Relaxed structures: ZrNb2N3

One point defect at a time was put into ZrNb2N3: Nb vacancy (site 1 of 2); Nb vacancy (site 2 of 2); C interstitial. The perfect cell has 48 atoms. Its lattice was held, and the atoms relaxed.

ZrNb2N3 (R32), relaxed in r2SCAN:
{"group": "R32", "cell": {"a": 5.252, "c": 16.698}, "sites": [["N", "18f", 0.0001, 0.6708, 0.0861], ["Nb", "3a", 0, 0, 0], ["Nb", "9e", 0, 0.334, 0.5], ["Zr", "6c", 0, 0, 0.3334]]}

ZrNb2N3 (R32), relaxed in PBEsol:
{"group": "R32", "cell": {"a": 5.223, "c": 16.52}, "sites": [["N", "18f", 0, 0.6714, 0.086], ["Nb", "3a", 0, 0, 0], ["Nb", "9e", 0, 0.3336, 0.5], ["Zr", "6c", 0, 0, 0.3334]]}

A neutral Nb vacancy (site 1 of 2) in ZrNb2N3 (R32), 48-atom cell, relaxed in r2SCAN:
{"group": "C2", "cell": {"a": 12.677, "b": 10.503, "c": 8.231, "beta": 103.97}, "sites": [["N", "4c", 0.0053, 0.9163, 0.7499], ["N", "4c", 0.0074, 0.4235, 0.7624], ["N", "4c", 0.0818, 0.6667, 0.4226], ["N", "4c", 0.0827, 0.1584, 0.4196], ["N", "4c", 0.0864, 0.1658, 0.9143], ["N", "4c", 0.0873, 0.666, 0.9151], ["N", "4c", 0.1655, 0.9121, 0.5844], ["N", "4c", 0.1676, 0.9179, 0.0756], ["N", "4c", 0.1682, 0.4186, 0.0816], ["N", "4c", 0.1696, 0.4187, 0.5949], ["N", "4c", 0.2452, 0.1671, 0.7497], ["N", "4c", 0.2485, 0.6689, 0.7507], ["Nb", "2a", 0, 0.002, 0], ["Nb", "2a", 0, 0.5037, 0], ["Nb", "2b", 0, 0.8305, 0.5], ["Nb", "4c", 0.0808, 0.0829, 0.6621], ["Nb", "4c", 0.0854, 0.5801, 0.6698], ["Nb", "4c", 0.1654, 0.3378, 0.8329], ["Nb", "4c", 0.1674, 0.8334, 0.8322], ["Nb", "4c", 0.2442, 0.2501, 0.5015], ["Nb", "4c", 0.2487, 0.0842, 0.997], ["Zr", "4c", 0.0797, 0.2518, 0.1739], ["Zr", "4c", 0.0842, 0.7498, 0.1685], ["Zr", "4c", 0.1628, 0.4969, 0.3395], ["Zr", "4c", 0.1653, 0.9983, 0.3307]]}

A neutral Nb vacancy (site 1 of 2) in ZrNb2N3 (R32), 48-atom cell, relaxed in PBEsol:
{"group": "C2", "cell": {"a": 12.557, "b": 10.446, "c": 8.167, "beta": 103.69}, "sites": [["N", "4c", 0.0053, 0.9168, 0.7503], ["N", "4c", 0.0068, 0.423, 0.7615], ["N", "4c", 0.0823, 0.6677, 0.4228], ["N", "4c", 0.0829, 0.1599, 0.4198], ["N", "4c", 0.0865, 0.1652, 0.9154], ["N", "4c", 0.0871, 0.6658, 0.9146], ["N", "4c", 0.1657, 0.9121, 0.5845], ["N", "4c", 0.1675, 0.9178, 0.0757], ["N", "4c", 0.1679, 0.4186, 0.0812], ["N", "4c", 0.1689, 0.4175, 0.5933], ["N", "4c", 0.2456, 0.1668, 0.75], ["N", "4c", 0.2484, 0.669, 0.75], ["Nb", "2a", 0, 0.0014, 0], ["Nb", "2a", 0, 0.5033, 0], ["Nb", "2b", 0, 0.8315, 0.5], ["Nb", "4c", 0.081, 0.0841, 0.6623], ["Nb", "4c", 0.0847, 0.5797, 0.6684], ["Nb", "4c", 0.1651, 0.3366, 0.8321], ["Nb", "4c", 0.1675, 0.8333, 0.8324], ["Nb", "4c", 0.2443, 0.2499, 0.5019], ["Nb", "4c", 0.2491, 0.0841, 0.998], ["Zr", "4c", 0.0796, 0.2517, 0.1731], ["Zr", "4c", 0.0838, 0.7498, 0.1681], ["Zr", "4c", 0.1629, 0.4974, 0.3391], ["Zr", "4c", 0.1655, 0.9984, 0.3308]]}

A neutral Nb vacancy (site 2 of 2) in ZrNb2N3 (R32), 48-atom cell, relaxed in r2SCAN:
{"group": "R32", "cell": {"a": 10.503, "c": 16.698}, "sites": [["N", "18f", 0.0001, 0.1716, 0.912], ["N", "18f", 0.0005, 0.6683, 0.2482], ["N", "18f", 0.002, 0.1681, 0.4189], ["N", "18f", 0.0023, 0.1683, 0.2475], ["Nb", "9d", 0, 0.5031, 0], ["Nb", "9e", 0, 0.3322, 0.5], ["Nb", "9e", 0, 0.8322, 0.5], ["Nb", "18f", 0.0002, 0.8348, 0.8355], ["Zr", "6c", 0, 0, 0.3334], ["Zr", "18f", 0.0039, 0.4972, 0.6666]]}

A neutral Nb vacancy (site 2 of 2) in ZrNb2N3 (R32), 48-atom cell, relaxed in PBEsol:
{"group": "R32", "cell": {"a": 10.446, "c": 16.52}, "sites": [["N", "18f", 0.0001, 0.1707, 0.912], ["N", "18f", 0.0011, 0.6652, 0.9147], ["N", "18f", 0.0022, 0.1683, 0.4188], ["N", "18f", 0.0025, 0.1685, 0.2476], ["Nb", "9d", 0, 0.5019, 0], ["Nb", "9e", 0, 0.3323, 0.5], ["Nb", "9e", 0, 0.8327, 0.5], ["Nb", "18f", 0.0002, 0.8346, 0.8355], ["Zr", "6c", 0, 0, 0.3333], ["Zr", "18f", 0.0046, 0.4986, 0.6667]]}

A neutral C interstitial in ZrNb2N3 (R32), 48-atom cell, relaxed in r2SCAN:
49
Lattice="-5.2517 3.0321 -5.566 5.2517 3.0321 -5.566 0 -6.0642 -5.566" pbc="T T T"
Nb -0.91 -1.503 -13.876
Nb 1.707 -0.004 -13.894
Nb -0.878 1.496 -13.901
N 0.83 -1.49 -12.533
N -1.797 0.02 -12.549
N 0.876 1.507 -12.546
Zr -2.692 -1.498 -11.119
Zr 2.612 -1.519 -11.144
Zr -0.043 0.03 -11.103
Nb 2.599 1.508 -11.109
Zr -0.002 3.009 -11.105
Nb -0.003 6.054 -11.114
Nb -0.121 -2.891 -11.025
N -1.812 -3.038 -9.661
N 3.515 -3.009 -9.661
N -4.426 -1.542 -9.681
N 0.842 -1.537 -9.684
N -1.834 -0.011 -9.695
N 3.51 0.01 -9.708
N -1.808 3.031 -9.685
N 0.838 4.558 -9.663
N 0.869 1.51 -9.644
Nb 1.812 -0.122 -8.438
Nb -1.075 1.531 -8.415
Nb 1.715 -3.049 -8.334
Nb -0.929 -1.524 -8.32
Nb -3.561 -0.011 -8.341
Nb 4.358 1.517 -8.335
Nb 1.705 3.027 -8.312
N 0.807 -4.563 -6.998
N -1.798 -3.013 -6.988
N 0.87 -1.541 -7.008
N 3.549 -0.067 -6.998
N -1.835 -0.032 -6.997
N 1.41 1.17 -6.987
N -4.426 1.531 -6.989
N 3.509 3.039 -6.988
N -1.879 3.08 -7
C 0.292 1.876 -6.945
Zr -0.027 -3.03 -5.563
Nb 2.586 -1.522 -5.568
Zr -0.026 0.01 -5.575
Zr -2.669 1.513 -5.56
Zr 2.713 1.517 -5.454
N 0.855 -1.514 -4.132
N -1.787 -0.019 -4.125
N 0.823 1.545 -4.139
Nb 1.675 0.017 -2.781
Nb -0.917 1.514 -2.78

A neutral C interstitial in ZrNb2N3 (R32), 48-atom cell, relaxed in PBEsol:
49
Lattice="-5.2231 3.0156 -5.5067 5.2231 3.0156 -5.5067 0 -6.0311 -5.5067" pbc="T T T"
Nb -0.005 -0.007 -16.502
Nb -0.871 1.49 -13.751
Nb -0.905 -1.5 -13.727
Nb 1.698 -0.006 -13.745
N 0.823 -1.487 -12.399
N -1.79 0.023 -12.413
N 0.874 1.5 -12.409
Zr -2.679 -1.49 -11.001
Zr 2.594 -1.513 -11.024
Zr -0.042 0.028 -10.986
Nb 2.583 1.499 -10.988
Zr -0.002 2.995 -10.983
Nb -0.126 -2.878 -10.899
N -1.807 -3.017 -9.555
N 3.502 -2.99 -9.557
N -4.402 -1.535 -9.579
N 0.835 -1.531 -9.581
N -1.827 -0.011 -9.598
N 3.495 0.011 -9.61
N -1.801 3.01 -9.585
N 0.832 4.537 -9.563
N 0.866 1.499 -9.542
Nb 1.804 -0.124 -8.356
Nb -3.543 -0.011 -8.251
Nb -1.069 1.518 -8.33
Nb 1.706 -3.034 -8.244
Nb -0.921 -1.51 -8.231
Nb 4.331 1.506 -8.247
Nb 1.692 3.006 -8.219
N 0.801 -4.542 -6.923
N -1.79 -2.993 -6.912
N 0.868 -1.531 -6.933
N 3.525 -0.064 -6.92
N -1.826 -0.034 -6.92
N 1.413 1.16 -6.916
N -4.402 1.525 -6.913
C 0.294 1.866 -6.871
N 3.494 3.02 -6.911
N -1.861 3.059 -6.923
Zr -0.027 -3.012 -5.505
Nb 2.571 -1.508 -5.511
Zr -0.025 0.018 -5.519
Zr -2.652 1.504 -5.5
Zr 2.699 1.514 -5.391
N 0.853 -1.505 -4.091
N -1.779 -0.022 -4.081
N 0.816 1.541 -4.098
Nb 1.666 0.017 -2.753
Nb -0.915 1.506 -2.752
